Relaxed structures from a DFT study of Br on O's site in HfO2 (Pca21)

They can include metastable forms and reference structures, such as a clean host or a free molecule. Learned potentials proposed many of the starting structures, and made any amorphous part.

A periodic cell (BrHf32O63, charge -4, atomic moments summing to 0.8 μB), relaxed in DD-RSH-CAM:
96
Lattice="10.4923 0 0 5.2462 -10.0601 0 5.2462 0 -10.1175" pbc="T T T"
Hf 15.908 -8.908 -10.093
Hf 13.283 -6.195 -10.094
Hf 18.509 -6.186 -10.078
Hf 15.884 -3.865 -10.107
Hf 8.099 -1.22 -10.082
Hf 13.207 -1.335 -9.97
O 17.331 -10.023 -8.986
O 19.865 -10.013 -8.937
O 11.845 -5.098 -8.859
O 14.504 -4.903 -8.871
O 9.171 -4.639 -8.879
O 14.656 -9.992 -8.818
O 17.089 -5.211 -8.838
O 6.789 -0.164 -8.839
O 11.456 -2.513 -8.748
O 16.402 -7.859 -8.328
O 13.788 -7.277 -8.339
O 8.457 -7.076 -8.3
O 5.948 -2.833 -8.329
O 8.589 -2.183 -8.169
O 13.874 -2.224 -8.241
Br 11 -7.873 -8.088
Hf 18.236 -8.815 -7.665
Hf 15.534 -6.188 -7.601
Hf 5.106 -1.16 -7.584
Hf 13.197 -9.045 -7.536
Hf 7.599 -3.871 -7.542
Hf 12.778 -3.837 -7.481
Hf 10.354 -1.539 -7.363
Hf 10.195 -5.636 -7.311
O 9.108 -9.835 -6.39
O 11.733 -0.197 -6.4
O 14.408 -10.001 -6.282
O 6.312 -5.197 -6.328
O 14.32 -4.818 -6.306
O 6.512 -0.201 -6.323
O 11.932 -5.37 -6.221
O 8.76 -4.793 -6.118
O 17.663 -7.915 -5.92
O 14.995 -7.29 -5.892
O 7.075 -2.8 -5.79
O 12.341 -2.745 -5.799
O 4.512 -2.145 -5.789
O 12.521 -7.995 -5.651
O 9.759 -7.107 -5.57
O 9.749 -2.177 -5.557
Hf 15.957 -8.917 -5.142
Hf 10.705 -8.82 -5.068
Hf 10.659 -3.955 -5.095
Hf 13.327 -1.111 -5.086
Hf 13.356 -6.228 -5.02
Hf 5.382 -3.851 -5.029
Hf 8.002 -1.191 -5.002
Hf 7.918 -6.367 -4.855
O 9.326 -9.915 -3.874
O 14.52 -9.85 -3.82
O 6.735 -5.042 -3.839
O 14.602 -4.954 -3.78
O 6.657 -0.173 -3.783
O 11.87 -0.148 -3.833
O 6.191 -7.557 -3.703
O 11.966 -5.223 -3.732
O 9.338 -4.902 -3.714
O 5.938 -2.797 -3.277
O 3.312 -2.205 -3.321
O 11.204 -7.895 -3.239
O 13.866 -7.287 -3.212
O 11.222 -2.841 -3.162
O 8.563 -2.161 -3.235
O 8.566 -7.229 -3.092
Hf 7.746 -3.85 -2.562
Hf 5.036 -1.147 -2.558
Hf 12.923 -8.934 -2.498
Hf 10.326 -6.236 -2.488
Hf 12.914 -3.831 -2.489
Hf 10.304 -1.134 -2.534
Hf 7.469 -8.875 -2.426
Hf 5.047 -6.392 -2.434
O 14.2 -10.028 -1.262
O 9.024 -9.884 -1.26
O 6.453 -5.282 -1.284
O 3.836 -4.9 -1.279
O 6.354 -0.168 -1.299
O 11.663 -5.211 -1.236
O 9.048 -4.867 -1.243
O 1.317 -0.47 -1.204
O 7.142 -2.896 -0.868
O 12.376 -7.846 -0.762
O 4.496 -2.229 -0.815
O 7.12 -7.896 -0.662
O 4.457 -7.24 -0.67
O 9.765 -7.199 -0.674
O 9.757 -2.231 -0.703
O 1.96 -2.951 -0.633
Hf 5.376 -9.044 -0.286
Hf 5.436 -3.874 -0.086

A periodic cell (BrHf32O63, charge -5), relaxed in DD-RSH-CAM:
96
Lattice="10.4923 0 0 5.2462 -10.0601 0 5.2462 0 -10.1175" pbc="T T T"
Hf 15.943 -8.893 -10.08
Hf 15.902 -3.901 -10.115
Hf 8.132 -1.246 -10.064
Hf 18.711 -6.164 -10.001
Hf 13.18 -1.365 -9.969
O 17.342 -10.019 -8.961
O 19.857 -10.01 -8.935
O 14.514 -4.926 -8.914
O 14.658 -9.971 -8.816
O 17.074 -5.219 -8.842
O 11.901 -5.055 -8.83
O 9.009 -4.378 -8.845
O 11.47 -2.47 -8.751
O 6.766 -0.171 -8.829
O 16.41 -7.866 -8.288
O 13.797 -7.289 -8.348
O 5.936 -2.834 -8.31
Br 11.006 -7.852 -8.181
O 8.473 -7.035 -8.202
O 13.868 -2.209 -8.213
O 8.528 -2.083 -8.076
Hf 18.226 -8.819 -7.627
Hf 15.538 -6.179 -7.623
Hf 10.156 -5.619 -7.579
Hf 5.109 -1.141 -7.594
Hf 13.188 -9.059 -7.542
Hf 7.562 -3.846 -7.516
Hf 12.755 -3.784 -7.476
Hf 10.335 -1.51 -7.377
O 9.12 -9.834 -6.376
O 14.278 -4.834 -6.356
O 11.743 -0.197 -6.387
O 14.409 -9.962 -6.259
O 6.329 -5.184 -6.324
O 6.515 -0.212 -6.3
O 11.786 -5.351 -6.23
O 8.879 -4.811 -6.156
O 7.165 -7.906 -5.865
O 15.002 -7.259 -5.88
O 4.528 -2.151 -5.783
O 12.504 -7.98 -5.707
O 7.1 -2.814 -5.727
O 12.38 -2.779 -5.724
O 9.766 -7.166 -5.564
O 9.762 -2.15 -5.54
Hf 15.938 -8.904 -5.118
Hf 13.3 -6.22 -5.08
Hf 10.668 -3.915 -5.074
Hf 13.34 -1.117 -5.064
Hf 10.723 -8.835 -5.04
Hf 5.382 -3.836 -5.034
Hf 8.016 -1.17 -4.969
Hf 7.992 -6.343 -4.901
O 9.346 -9.935 -3.857
O 14.533 -9.837 -3.805
O 11.953 -5.206 -3.776
O 6.7 -5.101 -3.828
O 14.566 -4.912 -3.83
O 11.889 -0.178 -3.846
O 9.326 -4.89 -3.734
O 6.697 -0.152 -3.736
O 6.082 -7.661 -3.585
O 13.825 -7.239 -3.302
O 5.926 -2.823 -3.267
O 3.318 -2.193 -3.29
O 11.211 -7.89 -3.216
O 11.212 -2.844 -3.202
O 8.558 -2.171 -3.226
O 8.54 -7.235 -3.131
Hf 7.727 -3.857 -2.561
Hf 5.034 -6.287 -2.539
Hf 10.312 -6.233 -2.49
Hf 12.885 -3.827 -2.489
Hf 5.055 -1.159 -2.51
Hf 10.317 -1.109 -2.512
Hf 7.492 -8.937 -2.421
Hf 12.972 -8.861 -2.436
O 6.463 -5.351 -1.292
O 11.639 -5.183 -1.301
O 3.865 -4.874 -1.321
O 9.033 -4.888 -1.267
O 6.376 -0.18 -1.257
O 8.943 -0.021 -1.26
O 9.066 -9.892 -1.244
O 1.383 -0.553 -1.175
O 4.435 -7.396 -0.918
O 7.134 -2.944 -0.862
O 4.493 -2.242 -0.797
O 7.114 -7.942 -0.693
O 12.4 -7.842 -0.71
O 9.758 -7.206 -0.685
O 9.752 -2.26 -0.678
O 1.968 -2.973 -0.626
Hf 5.389 -9.12 -0.332
Hf 5.405 -3.971 -0.06
Hf 8.029 -6.221 0

A periodic cell (BrHf32O63, atomic moments summing to 0.8 μB), relaxed in DD-RSH-CAM:
96
Lattice="10.4923 0 0 5.2462 -10.0601 0 5.2462 0 -10.1175" pbc="T T T"
Hf 13.293 -6.242 -10.105
Hf 18.508 -6.22 -10.107
Hf 10.702 -3.883 -10.097
Hf 8.073 -1.235 -10.094
Hf 13.294 -1.22 -10.108
O 19.862 -9.951 -8.95
O 12.055 -5.055 -8.96
O 17.14 -5.208 -8.853
O 11.985 -0.16 -8.874
O 6.759 -0.135 -8.917
O 14.644 -9.936 -8.823
O 14.591 -4.887 -8.817
O 9.19 -4.74 -8.798
O 8.514 -7.211 -8.368
O 5.957 -2.807 -8.365
O 16.452 -7.889 -8.325
O 13.882 -7.28 -8.333
O 11.211 -2.844 -8.323
O 13.841 -2.197 -8.339
Br 11.138 -7.767 -8.226
O 8.577 -2.135 -8.241
Hf 13.203 -9.033 -7.552
Hf 18.165 -8.867 -7.577
Hf 15.58 -6.216 -7.56
Hf 12.961 -3.863 -7.573
Hf 7.591 -3.785 -7.565
Hf 5.099 -1.148 -7.601
Hf 10.393 -1.232 -7.531
Hf 9.863 -5.916 -7.278
O 9.119 -9.847 -6.369
O 6.52 -0.182 -6.374
O 14.413 -9.909 -6.267
O 6.386 -5.14 -6.313
O 11.599 -5.145 -6.339
O 14.262 -4.88 -6.301
O 11.744 -0.164 -6.346
O 8.998 -4.549 -6.089
O 7.138 -7.871 -5.801
O 15.034 -7.225 -5.783
O 7.088 -2.788 -5.782
O 12.4 -2.812 -5.786
O 4.524 -2.171 -5.831
O 12.466 -7.923 -5.733
O 9.838 -2.115 -5.717
O 9.76 -7.15 -5.601
Hf 10.714 -8.876 -5.065
Hf 13.319 -1.163 -5.071
Hf 15.946 -8.885 -5.03
Hf 7.998 -6.184 -5.001
Hf 13.272 -6.229 -5.04
Hf 5.381 -3.829 -5.019
Hf 10.691 -3.819 -4.985
Hf 8.053 -1.198 -5.035
O 9.327 -9.896 -3.809
O 14.546 -9.894 -3.79
O 6.637 -5.182 -3.786
O 11.938 -5.203 -3.791
O 14.538 -4.857 -3.762
O 6.679 -0.171 -3.82
O 11.946 -0.168 -3.839
O 9.3 -4.869 -3.705
O 5.963 -7.895 -3.253
O 11.21 -7.886 -3.264
O 13.826 -7.218 -3.275
O 5.962 -2.839 -3.254
O 3.349 -2.2 -3.277
O 8.577 -2.221 -3.284
O 8.559 -7.22 -3.198
O 11.241 -2.865 -3.216
Hf 12.931 -8.877 -2.554
Hf 10.301 -1.231 -2.574
Hf 7.726 -8.903 -2.531
Hf 5.065 -6.227 -2.52
Hf 10.305 -6.236 -2.512
Hf 7.69 -3.886 -2.506
Hf 12.969 -3.872 -2.5
Hf 5.072 -1.189 -2.512
O 1.202 -0.266 -1.358
O 14.286 -9.944 -1.325
O 6.429 -5.229 -1.287
O 11.678 -5.212 -1.27
O 6.434 -0.171 -1.287
O 9.057 -9.91 -1.245
O 3.829 -4.892 -1.225
O 9.045 -4.88 -1.216
O 7.13 -7.916 -0.769
O 12.393 -7.878 -0.759
O 4.492 -7.293 -0.805
O 7.137 -2.848 -0.759
O 9.775 -2.218 -0.776
O 9.787 -7.24 -0.732
O 1.932 -2.882 -0.699
O 4.546 -2.207 -0.726
Hf 5.36 -9.033 -0.252
Hf 10.692 -8.894 -0.001
Hf 10.648 -3.889 -0.003

A periodic cell (BrHf32O63, atomic moments summing to 0.7 μB), relaxed in HSE06:
96
Lattice="10.4923 0 0 5.2462 -10.0601 0 5.2462 0 -10.1175" pbc="T T T"
Hf 13.29 -6.238 -10.113
Hf 18.513 -6.221 -10.113
Hf 10.697 -3.894 -10.104
Hf 8.074 -1.228 -10.101
O 19.82 -9.922 -8.939
O 17.121 -5.223 -8.854
O 12.016 -5.092 -8.942
O 11.954 -0.188 -8.868
O 6.723 -0.149 -8.916
O 14.621 -9.93 -8.837
O 14.566 -4.877 -8.829
O 9.174 -4.728 -8.818
O 8.516 -7.2 -8.358
O 5.946 -2.819 -8.355
O 16.445 -7.903 -8.319
O 13.872 -7.271 -8.325
O 11.201 -2.86 -8.318
O 13.834 -2.187 -8.33
Br 11.128 -7.796 -8.203
O 8.567 -2.118 -8.224
Hf 13.194 -9.034 -7.554
Hf 18.175 -8.876 -7.593
Hf 15.58 -6.212 -7.571
Hf 12.955 -3.868 -7.581
Hf 7.591 -3.794 -7.569
Hf 5.095 -1.142 -7.607
Hf 10.395 -1.221 -7.544
Hf 9.88 -5.896 -7.295
O 9.136 -9.824 -6.363
O 6.536 -0.195 -6.369
O 14.432 -9.893 -6.278
O 11.628 -5.157 -6.33
O 6.401 -5.147 -6.316
O 14.284 -4.864 -6.31
O 11.764 -0.172 -6.341
O 9.02 -4.517 -6.105
O 7.151 -7.873 -5.795
O 15.042 -7.213 -5.776
O 7.091 -2.795 -5.775
O 12.407 -2.82 -5.782
O 4.53 -2.153 -5.822
O 12.48 -7.936 -5.72
O 9.853 -2.092 -5.699
O 9.78 -7.119 -5.605
Hf 10.711 -8.874 -5.072
Hf 13.318 -1.154 -5.076
Hf 15.951 -8.885 -5.039
Hf 8.002 -6.172 -5.018
Hf 13.272 -6.217 -5.047
Hf 5.38 -3.831 -5.03
Hf 10.693 -3.814 -4.987
Hf 8.054 -1.192 -5.043
O 9.307 -9.878 -3.811
O 14.525 -9.875 -3.797
O 6.619 -5.195 -3.79
O 11.918 -5.217 -3.787
O 14.517 -4.845 -3.774
O 6.658 -0.189 -3.815
O 11.922 -0.189 -3.829
O 9.286 -4.85 -3.717
O 11.2 -7.9 -3.252
O 13.821 -7.207 -3.263
O 3.343 -2.189 -3.271
O 8.575 -2.211 -3.275
O 5.956 -7.912 -3.24
O 8.552 -7.208 -3.202
O 11.237 -2.875 -3.202
O 5.957 -2.849 -3.248
Hf 12.931 -8.885 -2.56
Hf 10.302 -1.219 -2.582
Hf 7.731 -8.906 -2.538
Hf 5.063 -6.222 -2.529
Hf 10.304 -6.226 -2.523
Hf 7.689 -3.892 -2.517
Hf 12.97 -3.877 -2.503
Hf 5.072 -1.184 -2.52
O 9.078 -9.902 -1.253
O 14.304 -9.938 -1.329
O 6.451 -5.254 -1.284
O 11.698 -5.233 -1.27
O 1.228 -0.284 -1.348
O 6.457 -0.194 -1.281
O 3.849 -4.886 -1.24
O 9.064 -4.867 -1.227
O 7.139 -7.937 -0.752
O 4.505 -7.281 -0.786
O 7.144 -2.866 -0.75
O 9.785 -2.203 -0.761
O 12.403 -7.898 -0.745
O 9.788 -7.233 -0.73
O 1.943 -2.9 -0.686
O 4.549 -2.205 -0.722
Hf 5.367 -9.037 -0.243
Hf 10.689 -8.9 -0.007
Hf 10.65 -3.892 -0.009
Hf 8.043 -1.217 -0.002

A periodic cell (BrHf32O63, charge -2, atomic moments summing to 0.8 μB), relaxed in r2SCAN:
96
Lattice="10.4923 0 0 5.2462 -10.0601 0 5.2462 0 -10.1175" pbc="T T T"
Hf 15.937 -8.89 -10.07
Hf 18.532 -6.193 -10.09
Hf 8.098 -1.216 -10.092
Hf 13.197 -1.304 -9.978
O 17.357 -9.99 -8.947
O 19.882 -9.956 -8.917
O 17.075 -5.214 -8.871
O 11.843 -5.103 -8.884
O 14.482 -4.872 -8.884
O 9.163 -4.584 -8.907
O 6.763 -0.157 -8.904
O 14.669 -9.975 -8.814
O 11.492 -2.474 -8.767
O 16.408 -7.845 -8.259
O 13.812 -7.266 -8.323
O 8.468 -7.034 -8.256
O 5.946 -2.828 -8.339
O 13.889 -2.179 -8.231
O 8.579 -2.131 -8.186
Br 11.028 -7.855 -8.064
Hf 13.22 -9.056 -7.554
Hf 18.208 -8.776 -7.581
Hf 15.534 -6.156 -7.593
Hf 7.608 -3.842 -7.601
Hf 5.12 -1.152 -7.58
Hf 12.815 -3.826 -7.523
Hf 10.239 -5.623 -7.392
Hf 10.385 -1.493 -7.377
O 9.14 -9.784 -6.353
O 11.752 -0.178 -6.382
O 14.438 -9.95 -6.26
O 11.97 -5.375 -6.279
O 6.413 -5.221 -6.334
O 14.378 -4.775 -6.322
O 6.554 -0.213 -6.348
O 8.851 -4.694 -6.183
O 15.05 -7.222 -5.782
O 7.087 -2.82 -5.778
O 12.375 -2.749 -5.798
O 4.547 -2.105 -5.758
O 7.166 -7.903 -5.723
O 12.543 -8.007 -5.626
O 9.806 -7.053 -5.606
O 9.776 -2.139 -5.548
Hf 15.928 -8.929 -5.054
Hf 10.714 -8.807 -5.084
Hf 10.686 -3.936 -5.136
Hf 5.38 -3.843 -5.074
Hf 13.318 -1.103 -5.094
Hf 8.007 -6.214 -5.005
Hf 13.34 -6.221 -5.034
Hf 8.004 -1.186 -5.014
O 14.5 -9.866 -3.775
O 9.274 -9.834 -3.807
O 6.603 -5.235 -3.808
O 11.902 -5.247 -3.768
O 9.266 -4.853 -3.761
O 14.513 -4.853 -3.788
O 6.617 -0.197 -3.79
O 11.896 -0.194 -3.838
O 5.915 -2.868 -3.266
O 3.304 -2.165 -3.288
O 5.929 -7.928 -3.221
O 11.163 -7.905 -3.222
O 8.521 -7.188 -3.171
O 13.815 -7.219 -3.195
O 11.2 -2.888 -3.184
O 8.514 -2.183 -3.229
Hf 7.691 -3.899 -2.578
Hf 10.256 -1.254 -2.558
Hf 5.055 -1.171 -2.556
Hf 7.7 -8.908 -2.529
Hf 12.905 -8.904 -2.51
Hf 5.043 -6.235 -2.519
Hf 10.315 -6.197 -2.527
Hf 12.923 -3.845 -2.522
O 14.257 -9.932 -1.28
O 6.463 -5.278 -1.285
O 11.684 -5.207 -1.264
O 3.845 -4.881 -1.28
O 9.059 -4.857 -1.265
O 1.204 -0.283 -1.343
O 6.386 -0.187 -1.27
O 9.043 -9.881 -1.244
O 7.171 -2.89 -0.882
O 4.507 -2.209 -0.804
O 7.12 -7.936 -0.717
O 12.386 -7.841 -0.738
O 4.511 -7.265 -0.724
O 9.763 -7.204 -0.697
O 1.935 -2.883 -0.671
O 9.762 -2.192 -0.714
Hf 5.343 -9.048 -0.21
Hf 5.459 -3.847 -0.087
Hf 8.028 -6.228 -0.003
Hf 10.629 -3.875 -0.013
